Relaxed structures: Mg2BrI3

A uniaxial stress strained Mg2BrI3 along [010]. Positive strain is tensile. Indices refer to the conventional cell of the ordered crystal (Pm). On the hexagonal axes of the simpler crystal in which Br and I aren't told apart, [010] is of the type <11-20>. The atoms and the rest of the lattice relaxed, so that the only stress is the imposed one.

Mg2BrI3 (Pm), relaxed in LDA (our DFT code):
{"group": "Pm", "cell": {"a": 6.609, "b": 4.011, "c": 6.921, "beta": 90.47}, "sites": [["Br", "1b", 0.7857, 0.5, 0.8347], ["I", "1a", 0.2601, 0, 0.6748], ["I", "1a", 0.7493, 0, 0.3377], ["I", "1b", 0.2511, 0.5, 0.1723], ["Mg", "1a", 0.9975, 0, 0.9992], ["Mg", "1b", 0.0037, 0.5, 0.5105]]}

Mg2BrI3 (Pm), -3% uniaxial strain along [010], relaxed in HSE06+D3 (VASP):
{"group": "Pm", "cell": {"a": 7.013, "b": 3.962, "c": 7.104, "beta": 90.02}, "sites": [["Br", "1b", 0.2026, 0.5, 0.8365], ["I", "1a", 0.2397, 0, 0.3384], ["I", "1a", 0.7521, 0, 0.6728], ["I", "1b", 0.7601, 0.5, 0.1721], ["Mg", "1a", 0.001, 0, 0.9994], ["Mg", "1b", 0.997, 0.5, 0.5098]]}

Mg2BrI3 (Pm), -3% uniaxial strain along [010], relaxed in rVV10 (VASP):
{"group": "Pm", "cell": {"a": 6.778, "b": 4.007, "c": 7.189, "beta": 90.05}, "sites": [["Br", "1b", 0.2165, 0.5, 0.8361], ["I", "1a", 0.2505, 0, 0.3394], ["I", "1a", 0.7387, 0, 0.6743], ["I", "1b", 0.7481, 0.5, 0.1701], ["Mg", "1a", 0.0035, 0, 0.9989], ["Mg", "1b", 0.9952, 0.5, 0.5102]]}

Mg2BrI3 (Pm), -3% uniaxial strain along [010], relaxed in r2SCAN+D3(BJ) (our DFT code):
{"group": "Pm", "cell": {"a": 6.847, "b": 3.962, "c": 7.103, "beta": 90.01}, "sites": [["Br", "1b", 0.7901, 0.5, 0.836], ["I", "1a", 0.2551, 0, 0.6739], ["I", "1a", 0.7543, 0, 0.3386], ["I", "1b", 0.2464, 0.5, 0.1715], ["Mg", "1a", 0.9978, 0, 0.9991], ["Mg", "1b", 0.0037, 0.5, 0.5101]]}

Mg2BrI3 (Pm), -3% uniaxial strain along [010], relaxed in LDA (our DFT code):
{"group": "Pm", "cell": {"a": 6.656, "b": 3.891, "c": 6.975, "beta": 90.03}, "sites": [["Br", "1b", 0.2154, 0.5, 0.835], ["I", "1a", 0.2513, 0, 0.3383], ["I", "1a", 0.7389, 0, 0.6747], ["I", "1b", 0.7483, 0.5, 0.1718], ["Mg", "1a", 0.0029, 0, 0.9991], ["Mg", "1b", 0.9958, 0.5, 0.5101]]}

Mg2BrI3 (Pm), -3% uniaxial strain along [010], relaxed in r2SCAN+rVV10 (VASP):
{"group": "Pm", "cell": {"a": 6.835, "b": 3.961, "c": 7.103, "beta": 90.02}, "sites": [["Br", "1b", 0.2104, 0.5, 0.8358], ["I", "1a", 0.2462, 0, 0.3389], ["I", "1a", 0.7441, 0, 0.674], ["I", "1b", 0.7533, 0.5, 0.1712], ["Mg", "1a", 0.0029, 0, 0.999], ["Mg", "1b", 0.9957, 0.5, 0.5102]]}

Mg2BrI3 (Pm), -1.5% uniaxial strain along [010], relaxed in HSE06+D3 (VASP):
{"group": "Pm", "cell": {"a": 6.993, "b": 4.023, "c": 7.077, "beta": 90.21}, "sites": [["Br", "1b", 0.798, 0.5, 0.836], ["I", "1a", 0.2472, 0, 0.6732], ["I", "1a", 0.7607, 0, 0.3377], ["I", "1b", 0.2395, 0.5, 0.1726], ["Mg", "1a", 0.9992, 0, 0.9995], ["Mg", "1b", 0.0027, 0.5, 0.5101]]}

Mg2BrI3 (Pm), -1.5% uniaxial strain along [010], relaxed in rVV10 (VASP):
{"group": "Pm", "cell": {"a": 6.756, "b": 4.069, "c": 7.158, "beta": 90.2}, "sites": [["Br", "1b", 0.784, 0.5, 0.8354], ["I", "1a", 0.2609, 0, 0.6748], ["I", "1a", 0.7497, 0, 0.3386], ["I", "1b", 0.2516, 0.5, 0.1708], ["Mg", "1a", 0.9967, 0, 0.9989], ["Mg", "1b", 0.0045, 0.5, 0.5105]]}

Mg2BrI3 (Pm), -1.5% uniaxial strain along [010], relaxed in r2SCAN+D3(BJ) (our DFT code):
{"group": "Pm", "cell": {"a": 6.829, "b": 4.023, "c": 7.076, "beta": 90.24}, "sites": [["Br", "1b", 0.7908, 0.5, 0.8355], ["I", "1a", 0.2545, 0, 0.6742], ["I", "1a", 0.7547, 0, 0.338], ["I", "1b", 0.246, 0.5, 0.172], ["Mg", "1a", 0.998, 0, 0.9992], ["Mg", "1b", 0.0034, 0.5, 0.5103]]}

Mg2BrI3 (Pm), -1.5% uniaxial strain along [010], relaxed in LDA (our DFT code):
{"group": "Pm", "cell": {"a": 6.632, "b": 3.951, "c": 6.948, "beta": 90.22}, "sites": [["Br", "1b", 0.7852, 0.5, 0.8349], ["I", "1a", 0.2606, 0, 0.6747], ["I", "1a", 0.749, 0, 0.338], ["I", "1b", 0.2514, 0.5, 0.172], ["Mg", "1a", 0.9973, 0, 0.9992], ["Mg", "1b", 0.0039, 0.5, 0.5103]]}

Mg2BrI3 (Pm), -1.5% uniaxial strain along [010], relaxed in r2SCAN+rVV10 (VASP):
{"group": "Pm", "cell": {"a": 6.815, "b": 4.022, "c": 7.075, "beta": 90.25}, "sites": [["Br", "1b", 0.7902, 0.5, 0.8352], ["I", "1a", 0.2554, 0, 0.6744], ["I", "1a", 0.7542, 0, 0.3382], ["I", "1b", 0.2463, 0.5, 0.1718], ["Mg", "1a", 0.9973, 0, 0.999], ["Mg", "1b", 0.004, 0.5, 0.5104]]}

Mg2BrI3 (Pm), +1.5% uniaxial strain along [010], relaxed in HSE06+D3 (VASP):
{"group": "Pm", "cell": {"a": 6.948, "b": 4.145, "c": 7.018, "beta": 90.73}, "sites": [["Br", "1b", 0.7989, 0.5, 0.8342], ["I", "1a", 0.2462, 0, 0.6745], ["I", "1a", 0.7613, 0, 0.3356], ["I", "1b", 0.239, 0.5, 0.1744], ["Mg", "1a", 0.9997, 0, 0.9998], ["Mg", "1b", 0.0022, 0.5, 0.5105]]}

Mg2BrI3 (Pm), +1.5% uniaxial strain along [010], relaxed in rVV10 (VASP):
{"group": "Pm", "cell": {"a": 6.709, "b": 4.193, "c": 7.096, "beta": 90.66}, "sites": [["Br", "1b", 0.7848, 0.5, 0.8337], ["I", "1a", 0.2603, 0, 0.676], ["I", "1a", 0.7501, 0, 0.3368], ["I", "1b", 0.2511, 0.5, 0.1724], ["Mg", "1a", 0.9973, 0, 0.9992], ["Mg", "1b", 0.0038, 0.5, 0.511]]}

Mg2BrI3 (Pm), +1.5% uniaxial strain along [010], relaxed in r2SCAN+D3(BJ) (our DFT code):
{"group": "Pm", "cell": {"a": 6.789, "b": 4.146, "c": 7.02, "beta": 90.71}, "sites": [["Br", "1b", 0.7918, 0.5, 0.8341], ["I", "1a", 0.2536, 0, 0.6751], ["I", "1a", 0.7553, 0, 0.3364], ["I", "1b", 0.2453, 0.5, 0.1733], ["Mg", "1a", 0.9985, 0, 0.9994], ["Mg", "1b", 0.003, 0.5, 0.5108]]}

Mg2BrI3 (Pm), +1.5% uniaxial strain along [010], relaxed in LDA (our DFT code):
{"group": "Pm", "cell": {"a": 6.585, "b": 4.071, "c": 6.893, "beta": 90.72}, "sites": [["Br", "1b", 0.7861, 0.5, 0.8343], ["I", "1a", 0.2597, 0, 0.675], ["I", "1a", 0.7495, 0, 0.3372], ["I", "1b", 0.2509, 0.5, 0.1726], ["Mg", "1a", 0.9977, 0, 0.9993], ["Mg", "1b", 0.0035, 0.5, 0.5106]]}

Mg2BrI3 (Pm), +1.5% uniaxial strain along [010], relaxed in r2SCAN+rVV10 (VASP):
{"group": "Pm", "cell": {"a": 6.773, "b": 4.144, "c": 7.018, "beta": 90.71}, "sites": [["Br", "1b", 0.7912, 0.5, 0.8339], ["I", "1a", 0.2545, 0, 0.6753], ["I", "1a", 0.7547, 0, 0.3367], ["I", "1b", 0.2457, 0.5, 0.1731], ["Mg", "1a", 0.9979, 0, 0.9993], ["Mg", "1b", 0.0035, 0.5, 0.5109]]}

Mg2BrI3 (Pm), +3% uniaxial strain along [010], relaxed in HSE06+D3 (VASP):
{"group": "Pm", "cell": {"a": 6.926, "b": 4.207, "c": 6.988, "beta": 90.99}, "sites": [["Br", "1b", 0.7993, 0.5, 0.8332], ["I", "1a", 0.2458, 0, 0.6754], ["I", "1a", 0.7615, 0, 0.3344], ["I", "1b", 0.2388, 0.5, 0.1754], ["Mg", "1a", 0, 0, 0], ["Mg", "1b", 0.002, 0.5, 0.5107]]}

Mg2BrI3 (Pm), +3% uniaxial strain along [010], relaxed in rVV10 (VASP):
{"group": "Pm", "cell": {"a": 6.685, "b": 4.255, "c": 7.065, "beta": 90.88}, "sites": [["Br", "1b", 0.7851, 0.5, 0.8327], ["I", "1a", 0.26, 0, 0.6767], ["I", "1a", 0.7501, 0, 0.3358], ["I", "1b", 0.2509, 0.5, 0.1734], ["Mg", "1a", 0.9976, 0, 0.9993], ["Mg", "1b", 0.0036, 0.5, 0.5112]]}

Mg2BrI3 (Pm), +3% uniaxial strain along [010], relaxed in r2SCAN+D3(BJ) (our DFT code):
{"group": "Pm", "cell": {"a": 6.768, "b": 4.207, "c": 6.991, "beta": 90.95}, "sites": [["Br", "1b", 0.7922, 0.5, 0.8331], ["I", "1a", 0.2532, 0, 0.6758], ["I", "1a", 0.7555, 0, 0.3354], ["I", "1b", 0.245, 0.5, 0.1742], ["Mg", "1a", 0.9988, 0, 0.9996], ["Mg", "1b", 0.0027, 0.5, 0.511]]}

Mg2BrI3 (Pm), +3% uniaxial strain along [010], relaxed in LDA (our DFT code):
{"group": "Pm", "cell": {"a": 6.56, "b": 4.132, "c": 6.865, "beta": 90.97}, "sites": [["Br", "1b", 0.7865, 0.5, 0.8338], ["I", "1a", 0.2594, 0, 0.6753], ["I", "1a", 0.7496, 0, 0.3366], ["I", "1b", 0.2508, 0.5, 0.1731], ["Mg", "1a", 0.9979, 0, 0.9994], ["Mg", "1b", 0.0033, 0.5, 0.5108]]}

Mg2BrI3 (Pm), +3% uniaxial strain along [010], relaxed in r2SCAN+rVV10 (VASP):
{"group": "Pm", "cell": {"a": 6.753, "b": 4.206, "c": 6.989, "beta": 90.94}, "sites": [["Br", "1b", 0.7917, 0.5, 0.833], ["I", "1a", 0.254, 0, 0.6758], ["I", "1a", 0.7549, 0, 0.3357], ["I", "1b", 0.2454, 0.5, 0.1739], ["Mg", "1a", 0.9983, 0, 0.9994], ["Mg", "1b", 0.0031, 0.5, 0.5112]]}

Mg2BrI3 (Pm), +3% uniaxial strain along [010], other dimensions held, relaxed in HSE06+D3 (VASP):
{"group": "Pm", "cell": {"a": 6.976, "b": 4.207, "c": 7.048, "beta": 90.41}, "sites": [["Br", "1b", 0.8015, 0.5, 0.8351], ["I", "1a", 0.2434, 0, 0.6733], ["I", "1a", 0.7637, 0, 0.3365], ["I", "1b", 0.2367, 0.5, 0.1736], ["Mg", "1a", 0.0003, 0, 0], ["Mg", "1b", 0.0018, 0.5, 0.5107]]}

Mg2BrI3 (Pm), +3% uniaxial strain along [010], other dimensions held, relaxed in rVV10 (VASP):
{"group": "Pm", "cell": {"a": 6.733, "b": 4.255, "c": 7.127, "beta": 90.43}, "sites": [["Br", "1b", 0.7877, 0.5, 0.8341], ["I", "1a", 0.2575, 0, 0.675], ["I", "1a", 0.7519, 0, 0.337], ["I", "1b", 0.2491, 0.5, 0.1723], ["Mg", "1a", 0.9982, 0, 0.9995], ["Mg", "1b", 0.0031, 0.5, 0.5112]]}

Mg2BrI3 (Pm), +3% uniaxial strain along [010], other dimensions held, relaxed in r2SCAN+D3(BJ) (our DFT code):
{"group": "Pm", "cell": {"a": 6.807, "b": 4.207, "c": 7.048, "beta": 90.47}, "sites": [["Br", "1b", 0.7943, 0.5, 0.8347], ["I", "1a", 0.2509, 0, 0.6741], ["I", "1a", 0.7572, 0, 0.3369], ["I", "1b", 0.2434, 0.5, 0.1729], ["Mg", "1a", 0.9991, 0, 0.9997], ["Mg", "1b", 0.0025, 0.5, 0.5109]]}

Mg2BrI3 (Pm), +3% uniaxial strain along [010], other dimensions held, relaxed in LDA (our DFT code):
{"group": "Pm", "cell": {"a": 6.614, "b": 4.132, "c": 6.922, "beta": 90.47}, "sites": [["Br", "1b", 0.7894, 0.5, 0.8354], ["I", "1a", 0.2564, 0, 0.6735], ["I", "1a", 0.7517, 0, 0.3378], ["I", "1b", 0.2487, 0.5, 0.1721], ["Mg", "1a", 0.9985, 0, 0.9996], ["Mg", "1b", 0.0028, 0.5, 0.5107]]}

Mg2BrI3 (Pm), +3% uniaxial strain along [010], other dimensions held, relaxed in r2SCAN+rVV10 (VASP):
{"group": "Pm", "cell": {"a": 6.795, "b": 4.206, "c": 7.046, "beta": 90.48}, "sites": [["Br", "1b", 0.7938, 0.5, 0.8344], ["I", "1a", 0.2517, 0, 0.6742], ["I", "1a", 0.7567, 0, 0.337], ["I", "1b", 0.2438, 0.5, 0.1728], ["Mg", "1a", 0.9986, 0, 0.9995], ["Mg", "1b", 0.0029, 0.5, 0.5111]]}
